Relaxed structures: TlScF6

Hydrostatic pressure was applied to TlScF6. The atoms and the lattice relaxed at each pressure.

TlScF6 (R-3), at 5 GPa, relaxed in HSE06 (our DFT code):
{"group": "R-3", "cell": {"a": 5.018, "c": 14.826}, "sites": [["F", "18f", 0.0028, 0.6805, 0.4198], ["Sc", "3b", 0, 0, 0.5], ["Tl", "3a", 0, 0, 0]]}

TlScF6 (R-3), at 5 GPa, relaxed in PBEsol (our DFT code):
{"group": "R-3", "cell": {"a": 4.965, "c": 14.755}, "sites": [["F", "18f", 0.0023, 0.6531, 0.0867], ["Sc", "3b", 0, 0, 0.5], ["Tl", "3a", 0, 0, 0]]}

TlScF6 (R-3), at 5 GPa, relaxed in r2SCAN (our DFT code):
{"group": "R-3", "cell": {"a": 4.951, "c": 14.821}, "sites": [["F", "18f", 0.0009, 0.6522, 0.0865], ["Sc", "3b", 0, 0, 0.5], ["Tl", "3a", 0, 0, 0]]}

TlScF6 (R-3), at 5 GPa, relaxed in HISS (our DFT code):
{"group": "R-3", "cell": {"a": 4.999, "c": 14.832}, "sites": [["F", "18f", 0.0009, 0.6794, 0.4196], ["Sc", "3b", 0, 0, 0.5], ["Tl", "3a", 0, 0, 0]]}

TlScF6 (R-3), at 5 GPa, relaxed in LDA (SIESTA):
{"group": "R-3", "cell": {"a": 4.844, "c": 14.416}, "sites": [["F", "18f", 0.0138, 0.6462, 0.9136], ["Sc", "3b", 0, 0, 0.5], ["Tl", "3a", 0, 0, 0]]}

TlScF6 (R-3), at 10 GPa, relaxed in HSE06 (our DFT code):
{"group": "R-3", "cell": {"a": 4.868, "c": 14.667}, "sites": [["F", "18f", 0.0044, 0.6513, 0.9137], ["Sc", "3b", 0, 0, 0.5], ["Tl", "3a", 0, 0, 0]]}

TlScF6 (R-3), at 10 GPa, relaxed in PBEsol (our DFT code):
{"group": "R-3", "cell": {"a": 4.849, "c": 14.485}, "sites": [["F", "18f", 0.0108, 0.362, 0.9136], ["Sc", "3b", 0, 0, 0.5], ["Tl", "3a", 0, 0, 0]]}

TlScF6 (R-3), at 10 GPa, relaxed in r2SCAN (our DFT code):
{"group": "R-3", "cell": {"a": 4.845, "c": 14.556}, "sites": [["F", "18f", 0.0107, 0.3612, 0.9138], ["Sc", "3b", 0, 0, 0.5], ["Tl", "3a", 0, 0, 0]]}

TlScF6 (R-3), at 10 GPa, relaxed in HISS (our DFT code):
{"group": "R-3", "cell": {"a": 4.845, "c": 14.699}, "sites": [["F", "18f", 0.0039, 0.6524, 0.9139], ["Sc", "3b", 0, 0, 0.5], ["Tl", "3a", 0, 0, 0]]}

TlScF6 (R-3), at 10 GPa, relaxed in LDA (SIESTA):
{"group": "R-3", "cell": {"a": 4.803, "c": 13.961}, "sites": [["F", "18f", 0.0216, 0.3777, 0.9141], ["Sc", "3b", 0, 0, 0.5], ["Tl", "3a", 0, 0, 0]]}

TlScF6 (R-3), at 15 GPa, relaxed in HSE06 (our DFT code):
{"group": "R-3", "cell": {"a": 4.794, "c": 14.402}, "sites": [["F", "18f", 0.0129, 0.3632, 0.914], ["Sc", "3b", 0, 0, 0.5], ["Tl", "3a", 0, 0, 0]]}

TlScF6 (R-3), at 15 GPa, relaxed in PBEsol (our DFT code):
{"group": "R-3", "cell": {"a": 4.798, "c": 14.104}, "sites": [["F", "18f", 0.0185, 0.3717, 0.914], ["Sc", "3b", 0, 0, 0.5], ["Tl", "3a", 0, 0, 0]]}

TlScF6 (R-3), at 15 GPa, relaxed in r2SCAN (our DFT code):
{"group": "R-3", "cell": {"a": 4.797, "c": 14.196}, "sites": [["F", "18f", 0.0179, 0.3703, 0.9142], ["Sc", "3b", 0, 0, 0.5], ["Tl", "3a", 0, 0, 0]]}

TlScF6 (R-3), at 15 GPa, relaxed in HISS (our DFT code):
{"group": "R-3", "cell": {"a": 4.771, "c": 14.451}, "sites": [["F", "18f", 0.0123, 0.6509, 0.9141], ["Sc", "3b", 0, 0, 0.5], ["Tl", "3a", 0, 0, 0]]}

TlScF6 (R-3), at 15 GPa, relaxed in LDA (SIESTA) (doubtful: it relaxed to a cell whose proportions differ from the given one's by over 8%):
{"group": "R-3", "cell": {"a": 4.809, "c": 13.325}, "sites": [["F", "18f", 0.0244, 0.3053, 0.2477], ["Sc", "3b", 0, 0, 0.5], ["Tl", "3a", 0, 0, 0]]}

TlScF6 (R-3), at 20 GPa, relaxed in HSE06 (our DFT code):
{"group": "R-3", "cell": {"a": 4.757, "c": 14.062}, "sites": [["F", "18f", 0.0186, 0.7042, 0.2476], ["Sc", "3b", 0, 0, 0.5], ["Tl", "3a", 0, 0, 0]]}

TlScF6 (R-3), at 20 GPa, relaxed in PBEsol (our DFT code):
{"group": "R-3", "cell": {"a": 4.785, "c": 13.609}, "sites": [["F", "18f", 0.0217, 0.7129, 0.2478], ["Sc", "3b", 0, 0, 0.5], ["Tl", "3a", 0, 0, 0]]}

TlScF6 (R-3), at 20 GPa, relaxed in r2SCAN (our DFT code):
{"group": "R-3", "cell": {"a": 4.782, "c": 13.732}, "sites": [["F", "18f", 0.0209, 0.7111, 0.2479], ["Sc", "3b", 0, 0, 0.5], ["Tl", "3a", 0, 0, 0]]}

TlScF6 (R-3), at 20 GPa, relaxed in HISS (our DFT code):
{"group": "R-3", "cell": {"a": 4.731, "c": 14.142}, "sites": [["F", "18f", 0.0174, 0.3151, 0.2477], ["Sc", "3b", 0, 0, 0.5], ["Tl", "3a", 0, 0, 0]]}
